Relaxed structures: SrCaLa2Rh

In SrCaLa2Rh, every Rh atom was replaced by Cu, Pt or Au. Each began in the structure of SrCaLa2Rh, and the atoms and the lattice relaxed within its symmetry.

SrCaLa2Rh (P4/mmm), relaxed in PBEsol (our DFT code):
{"group": "P4/mmm", "cell": {"a": 5.536, "c": 5.886}, "sites": [["Ca", "1c", 0.5, 0.5, 0], ["La", "2e", 0, 0.5, 0.5], ["Rh", "1d", 0.5, 0.5, 0.5], ["Sr", "1a", 0, 0, 0]]}

SrCaLa2Rh (P4/mmm), relaxed in SG4 (VASP):
{"group": "P4/mmm", "cell": {"a": 5.542, "c": 5.925}, "sites": [["Ca", "1c", 0.5, 0.5, 0], ["La", "2e", 0, 0.5, 0.5], ["Rh", "1d", 0.5, 0.5, 0.5], ["Sr", "1a", 0, 0, 0]]}

SrCaLa2Rh (P4/mmm), relaxed in r2SCAN+SOC (our DFT code):
{"group": "P4/mmm", "cell": {"a": 5.62, "c": 6.01}, "sites": [["Ca", "1c", 0.5, 0.5, 0], ["La", "2e", 0, 0.5, 0.5], ["Rh", "1d", 0.5, 0.5, 0.5], ["Sr", "1a", 0, 0, 0]]}

SrCaLa2Rh (P4/mmm), relaxed in HSE06 (our DFT code):
{"group": "P4/mmm", "cell": {"a": 5.633, "c": 6.0}, "sites": [["Ca", "1c", 0.5, 0.5, 0], ["La", "2e", 0, 0.5, 0.5], ["Rh", "1d", 0.5, 0.5, 0.5], ["Sr", "1a", 0, 0, 0]]}

SrCaLa2Cu (P4/mmm), relaxed in PBEsol (our DFT code):
{"group": "P4/mmm", "cell": {"a": 5.655, "c": 5.747}, "sites": [["Ca", "1c", 0.5, 0.5, 0], ["Cu", "1d", 0.5, 0.5, 0.5], ["La", "2e", 0, 0.5, 0.5], ["Sr", "1a", 0, 0, 0]]}

SrCaLa2Cu (P4/mmm), relaxed in SG4 (VASP):
{"group": "P4/mmm", "cell": {"a": 5.675, "c": 5.776}, "sites": [["Ca", "1c", 0.5, 0.5, 0], ["Cu", "1d", 0.5, 0.5, 0.5], ["La", "2e", 0, 0.5, 0.5], ["Sr", "1a", 0, 0, 0]]}

SrCaLa2Cu (P4/mmm), relaxed in r2SCAN+SOC (our DFT code):
{"group": "P4/mmm", "cell": {"a": 5.758, "c": 5.881}, "sites": [["Ca", "1c", 0.5, 0.5, 0], ["Cu", "1d", 0.5, 0.5, 0.5], ["La", "2e", 0, 0.5, 0.5], ["Sr", "1a", 0, 0, 0]]}

SrCaLa2Cu (P4/mmm), relaxed in HSE06 (our DFT code):
{"group": "P4/mmm", "cell": {"a": 5.822, "c": 5.871}, "sites": [["Ca", "1c", 0.5, 0.5, 0], ["Cu", "1d", 0.5, 0.5, 0.5], ["La", "2e", 0, 0.5, 0.5], ["Sr", "1a", 0, 0, 0]]}

SrCaLa2Pt (P4/mmm), relaxed in PBEsol (our DFT code):
{"group": "P4/mmm", "cell": {"a": 5.669, "c": 5.849}, "sites": [["Ca", "1c", 0.5, 0.5, 0], ["La", "2e", 0, 0.5, 0.5], ["Pt", "1d", 0.5, 0.5, 0.5], ["Sr", "1a", 0, 0, 0]]}

SrCaLa2Pt (P4/mmm), relaxed in SG4 (VASP):
{"group": "P4/mmm", "cell": {"a": 5.672, "c": 5.879}, "sites": [["Ca", "1c", 0.5, 0.5, 0], ["La", "2e", 0, 0.5, 0.5], ["Pt", "1d", 0.5, 0.5, 0.5], ["Sr", "1a", 0, 0, 0]]}

SrCaLa2Pt (P4/mmm), relaxed in r2SCAN+SOC (our DFT code):
{"group": "P4/mmm", "cell": {"a": 5.748, "c": 5.941}, "sites": [["Ca", "1c", 0.5, 0.5, 0], ["La", "2e", 0, 0.5, 0.5], ["Pt", "1d", 0.5, 0.5, 0.5], ["Sr", "1a", 0, 0, 0]]}

SrCaLa2Pt (P4/mmm), relaxed in HSE06 (our DFT code):
{"group": "P4/mmm", "cell": {"a": 5.756, "c": 5.976}, "sites": [["Ca", "1c", 0.5, 0.5, 0], ["La", "2e", 0, 0.5, 0.5], ["Pt", "1d", 0.5, 0.5, 0.5], ["Sr", "1a", 0, 0, 0]]}

SrCaLa2Au (P4/mmm), relaxed in PBEsol (our DFT code):
{"group": "P4/mmm", "cell": {"a": 5.83, "c": 5.837}, "sites": [["Au", "1d", 0.5, 0.5, 0.5], ["Ca", "1c", 0.5, 0.5, 0], ["La", "2e", 0, 0.5, 0.5], ["Sr", "1a", 0, 0, 0]]}

SrCaLa2Au (P4/mmm), relaxed in SG4 (VASP):
{"group": "P4/mmm", "cell": {"a": 5.835, "c": 5.865}, "sites": [["Au", "1d", 0.5, 0.5, 0.5], ["Ca", "1c", 0.5, 0.5, 0], ["La", "2e", 0, 0.5, 0.5], ["Sr", "1a", 0, 0, 0]]}

SrCaLa2Au (P4/mmm), relaxed in r2SCAN+SOC (our DFT code):
{"group": "P4/mmm", "cell": {"a": 5.916, "c": 5.923}, "sites": [["Au", "1d", 0.5, 0.5, 0.5], ["Ca", "1c", 0.5, 0.5, 0], ["La", "2e", 0, 0.5, 0.5], ["Sr", "1a", 0, 0, 0]]}

SrCaLa2Au (P4/mmm), relaxed in HSE06 (our DFT code):
{"group": "P4/mmm", "cell": {"a": 5.937, "c": 5.965}, "sites": [["Au", "1d", 0.5, 0.5, 0.5], ["Ca", "1c", 0.5, 0.5, 0], ["La", "2e", 0, 0.5, 0.5], ["Sr", "1a", 0, 0, 0]]}

SrCaLa2Au (P4/mmm), held on the lattice of SrCaLa2Rh, relaxed in r2SCAN (our DFT code):
{"group": "P4/mmm", "cell": {"a": 5.615, "c": 6.018}, "sites": [["Au", "1d", 0.5, 0.5, 0.5], ["Ca", "1c", 0.5, 0.5, 0], ["La", "2e", 0, 0.5, 0.5], ["Sr", "1a", 0, 0, 0]]}

SrCaLa2Au (P4/mmm), held on the lattice of SrCaLa2Rh, relaxed in PBEsol (our DFT code):
{"group": "P4/mmm", "cell": {"a": 5.536, "c": 5.886}, "sites": [["Au", "1d", 0.5, 0.5, 0.5], ["Ca", "1c", 0.5, 0.5, 0], ["La", "2e", 0, 0.5, 0.5], ["Sr", "1a", 0, 0, 0]]}

SrCaLa2Au (P4/mmm), held on the lattice of SrCaLa2Rh, relaxed in SG4 (VASP):
{"group": "P4/mmm", "cell": {"a": 5.542, "c": 5.926}, "sites": [["Au", "1d", 0.5, 0.5, 0.5], ["Ca", "1c", 0.5, 0.5, 0], ["La", "2e", 0, 0.5, 0.5], ["Sr", "1a", 0, 0, 0]]}

SrCaLa2Au (P4/mmm), held on the lattice of SrCaLa2Rh, relaxed in r2SCAN+SOC (our DFT code):
{"group": "P4/mmm", "cell": {"a": 5.62, "c": 6.01}, "sites": [["Au", "1d", 0.5, 0.5, 0.5], ["Ca", "1c", 0.5, 0.5, 0], ["La", "2e", 0, 0.5, 0.5], ["Sr", "1a", 0, 0, 0]]}

SrCaLa2Au (P4/mmm), held on the lattice of SrCaLa2Rh, relaxed in HSE06 (our DFT code):
{"group": "P4/mmm", "cell": {"a": 5.633, "c": 6.0}, "sites": [["Au", "1d", 0.5, 0.5, 0.5], ["Ca", "1c", 0.5, 0.5, 0], ["La", "2e", 0, 0.5, 0.5], ["Sr", "1a", 0, 0, 0]]}
